Relaxed structures: Mn12Cu11AuGa12

A second Au atom was put on Cu sites at different distances from the first, in Au-doped MnCuGa. All runs used one cell of 36 atoms, in which the atoms and the lattice relaxed.

Mn12Cu11AuGa12 (P-62m), spin-polarized, relaxed in PBEsol:
{"group": "P-62m", "cell": {"a": 7.126, "c": 10.549}, "sites": [["Au", "1a", 0, 0, 0], ["Cu", "1b", 0, 0, 0.5], ["Cu", "2c", "1/3", "2/3", 0], ["Cu", "2d", "1/3", "2/3", 0.5], ["Cu", "6i", 0, 0.3333, 0.251], ["Ga", "2e", 0, 0, 0.2566], ["Ga", "3f", 0, 0.3463, 0], ["Ga", "3g", 0, 0.3341, 0.5], ["Ga", "4h", "1/3", "2/3", 0.2518], ["Mn", "6i", 0, 0.6611, 0.1275], ["Mn", "6i", 0, 0.6668, 0.3755]]}

Mn12Cu11AuGa12 (P-62m), spin-polarized, relaxed in r2SCAN (doubtful):
{"group": "P-62m", "cell": {"a": 7.255, "c": 10.94}, "sites": [["Au", "1a", 0, 0, 0], ["Cu", "1b", 0, 0, 0.5], ["Cu", "2c", "1/3", "2/3", 0], ["Cu", "2d", "1/3", "2/3", 0.5], ["Cu", "6i", 0, 0.3337, 0.2513], ["Ga", "2e", 0, 0, 0.2581], ["Ga", "3f", 0, 0.3459, 0], ["Ga", "3g", 0, 0.3337, 0.5], ["Ga", "4h", "1/3", "2/3", 0.2525], ["Mn", "6i", 0, 0.6625, 0.1278], ["Mn", "6i", 0, 0.6671, 0.3763]]}

Mn6Cu5AuGa6 (C2/m), close pair, spin-polarized, relaxed in PBEsol:
{"group": "C2/m", "cell": {"a": 7.173, "b": 12.421, "c": 10.585, "beta": 90.12}, "sites": [["Au", "4i", 0.1648, 0, 0.6253], ["Cu", "4i", 0.1671, 0, 0.1241], ["Cu", "8j", 0.1659, 0.3332, 0.6255], ["Cu", "8j", 0.1671, 0.3334, 0.1241], ["Ga", "4i", 0.1669, 0, 0.8815], ["Ga", "4i", 0.1809, 0, 0.3674], ["Ga", "8j", 0.1612, 0.3272, 0.3728], ["Ga", "8j", 0.1659, 0.3329, 0.8768], ["Mn", "2b", 0, 0.5, 0], ["Mn", "2d", 0, 0.5, 0.5], ["Mn", "4g", 0, 0.1664, 0], ["Mn", "4h", 0, 0.1723, 0.5], ["Mn", "4i", 0.0045, 0.5, 0.7531], ["Mn", "8j", 0.0037, 0.1694, 0.2472]]}

Mn6Cu5AuGa6 (C2/m), close pair, spin-polarized, relaxed in r2SCAN (doubtful):
{"group": "C2/m", "cell": {"a": 7.291, "b": 12.629, "c": 11.002, "beta": 90.11}, "sites": [["Au", "4i", 0.1655, 0, 0.1214], ["Cu", "4i", 0.1675, 0, 0.6266], ["Cu", "8j", 0.1659, 0.3333, 0.12], ["Cu", "8j", 0.1668, 0.333, 0.6278], ["Ga", "4i", 0.1669, 0, 0.3865], ["Ga", "4i", 0.1802, 0, 0.8623], ["Ga", "8j", 0.1613, 0.3272, 0.8679], ["Ga", "8j", 0.166, 0.3331, 0.3822], ["Mn", "2b", 0, 0.5, 0], ["Mn", "2d", 0, 0.5, 0.5], ["Mn", "4g", 0, 0.1715, 0], ["Mn", "4h", 0, 0.1661, 0.5], ["Mn", "4i", 0.0026, 0.5, 0.2547], ["Mn", "8j", 0.0027, 0.1678, 0.7456]]}

Mn6Cu5AuGa6 (P-62m), middle pair, spin-polarized, relaxed in PBEsol:
{"group": "P-62m", "cell": {"a": 7.176, "c": 10.589}, "sites": [["Au", "2c", "1/3", "2/3", 0], ["Cu", "1a", 0, 0, 0], ["Cu", "1b", 0, 0, 0.5], ["Cu", "2d", "1/3", "2/3", 0.5], ["Cu", "6i", 0, 0.3335, 0.2522], ["Ga", "2e", 0, 0, 0.2547], ["Ga", "3f", 0, 0.3188, 0], ["Ga", "3g", 0, 0.3327, 0.5], ["Ga", "4h", "1/3", "2/3", 0.2575], ["Mn", "6i", 0, 0.6662, 0.3761], ["Mn", "6i", 0, 0.674, 0.1301]]}

Mn6Cu5AuGa6 (P-62m), middle pair, spin-polarized, relaxed in r2SCAN (doubtful):
{"group": "P-62m", "cell": {"a": 7.292, "c": 11.0}, "sites": [["Au", "2c", "1/3", "2/3", 0], ["Cu", "1a", 0, 0, 0], ["Cu", "1b", 0, 0, 0.5], ["Cu", "2d", "1/3", "2/3", 0.5], ["Cu", "6i", 0, 0.333, 0.2522], ["Ga", "2e", 0, 0, 0.2566], ["Ga", "3f", 0, 0.3193, 0], ["Ga", "3g", 0, 0.333, 0.5], ["Ga", "4h", "1/3", "2/3", 0.2602], ["Mn", "6i", 0, 0.6658, 0.3778], ["Mn", "6i", 0, 0.6719, 0.1308]]}

Mn6Cu5AuGa6 (P-62m), far pair, spin-polarized, relaxed in PBEsol:
{"group": "P-62m", "cell": {"a": 7.169, "c": 5.298}, "sites": [["Au", "1a", 0, 0, 0], ["Cu", "2c", "1/3", "2/3", 0], ["Cu", "3g", 0, 0.6666, 0.5], ["Ga", "1b", 0, 0, 0.5], ["Ga", "2d", "1/3", "2/3", 0.5], ["Ga", "3f", 0, 0.6532, 0], ["Mn", "6i", 0, 0.3385, 0.2538]]}

Mn6Cu5AuGa6 (P-62m), far pair, spin-polarized, relaxed in r2SCAN (doubtful):
{"group": "P-62m", "cell": {"a": 7.294, "c": 5.495}, "sites": [["Au", "1a", 0, 0, 0], ["Cu", "2c", "1/3", "2/3", 0], ["Cu", "3g", 0, 0.6658, 0.5], ["Ga", "1b", 0, 0, 0.5], ["Ga", "2d", "1/3", "2/3", 0.5], ["Ga", "3f", 0, 0.6539, 0], ["Mn", "6i", 0, 0.3372, 0.2529]]}
